Cubic Cu2CoGa from first principles

This crystal was derived from Fe2CoGa (Fm-3m) by replacing Fe by Cu.

How was it computed?
PBEsol: plane-wave DFT (VASP), gave the structure
MACE-MPA-0: machine-learned potential, relaxed for itself
r2SCAN: meta-GGA DFT (VASP), at the PBEsol geometry

Computing times, on virtual CPUs of a shared server
Method | k-points | One run
PBEsol (VASP) | 11×11×11 | 1.9 min on 1 CPU
r2SCAN (VASP) | 11×11×11 | 6.9 min on 2 CPUs
MACE-MPA-0 | n/a | under 1 s on 1 CPU
One run is the wall time to compute the 4-atom cell from scratch, at fixed geometry with those k-points, plus any analysis of its bands, orbitals and charges, which differs between methods.

A machine-learned potential finds that this structure, once disturbed, distorts and gains at least 65 meV per atom. The density of states is a broadened average over interpolated bands, and can be 20% or more from the value at the Fermi level itself. Bulk Cu2CoGa was computed with parallel spins. At its relaxed geometry under PBEsol, the lower of two antiparallel starts ends within 15 meV per magnetic atom, so the true order is left open.

Where are the atoms?
The crystal is cubic (Fm-3m). Its primitive cell in JSON:
{"lattice_angstrom": [[0.0, 2.8535, 2.8535], [2.8535, 0.0, 2.8535], [2.8535, 2.8535, 0.0]], "species": ["Cu", "Cu", "Co", "Ga"], "fractional": [[0.75, 0.75, 0.75], [0.25, 0.25, 0.25], [0.0, 0.0, 0.0], [0.5, 0.5, 0.5]]}

What is known of its stability?
At 0 K, PBEsol finds no imaginary vibration at the zone centre, though MACE-MPA-0 finds it unstable against strain. In PBEsol it is unstable against its elements.

What does the calculation predict?
Property | Method and value
Formation energy (eV/atom) | PBEsol gives 0.023, MACE-MPA-0 gives 0.046
Spin moment per atom (μB) | PBEsol gives 0.16, r2SCAN gives 0.35
Volume per atom (Å³) | PBEsol gives 11.62, MACE-MPA-0 gives 12.31
Density of states at E_F (states/eV per atom) | PBEsol gives 0.75, r2SCAN gives 0.87

It has no band gap in PBEsol, and the states at the Fermi level are mainly Co d.